YTiSb (P4/nmm)

This crystal was built from YHfSb (P4/nmm) by replacing Hf by Ti.

We optimised the atoms and lattice with plane-wave r2SCAN, keeping the symmetry. For comparison we relaxed it with the hybrid HSE06.

Computing times, on virtual CPUs of a shared AMD EPYC server
Method | k-points | One run
r2SCAN | 9×9×5 | 46 s on 1 CPU
r2SCAN+SOC | 9×9×5 | 94 s on 4 CPUs
HSE06 | 7×7×4 | 37 s on 4 CPUs
One run is the wall time to compute the 6-atom cell from scratch, at fixed geometry with those k-points, plus any analysis of its bands, orbitals and charges, which differs between methods.

The plasma energy is the unscreened one, from the bands' slopes on the Fermi surface, which was sampled on a fine grid of its own, and not on the k-mesh. It is not the plasmon's energy, which is shifted by transitions between bands. Among metals that have been measured, Drude fits to optical data mostly come within 10% of such values for simple and noble metals. They are up to about 40% lower for transition metals and their compounds, and lower still for strongly correlated ones. The mean over directions is a root mean square, and can be far from the value in any one direction: here the values in the basal plane and along c differ by a factor of up to 2.0. The resistivity is only the part that phonons cause in a perfect, ordered crystal, by the Boltzmann equation with harmonic phonons and no thermal expansion. In tests, half of 74 compounds measured 1.1 to 2 times r2SCAN's value, or 1.2 to 2.1 times PBEsol's, in part from their defects. A quarter measured more, carbides often several times as much, and a few about a third less than was computed. The mean over directions is the inverse of the mean conductivity, and is near a polycrystal's value. HSE06 tends to make a metal's bands too wide and its moments too large, so a GGA is often nearer to measurement.

The crystal is tetragonal (P4/nmm). Its primitive cell in fractional coordinates:
a, b, c = 4.195, 4.195, 7.942 Å; α, β, γ = 90°, 90°, 90°
Y 0.5 0 0.349
Y 0 0.5 0.651
Sb 0.5 0 0.7524
Sb 0 0.5 0.2476
Ti 0 0 0
Ti 0.5 0.5 0

Formation energy (eV/atom): r2SCAN gives −0.882, HSE06 gives −0.893
Volume per atom (Å³): r2SCAN gives 23.29, HSE06 gives 23.04
Resistivity from phonons at 300 K (mean over directions), in μΩ cm: r2SCAN gives 44.8
Drude plasma energy (mean over directions), in eV: r2SCAN gives 2.96

It has no band gap in r2SCAN, and the states at the Fermi level are mainly Ti d and Y d. It has none in HSE06 either.

At 0 K, r2SCAN finds no imaginary vibration in a supercell of 108 atoms.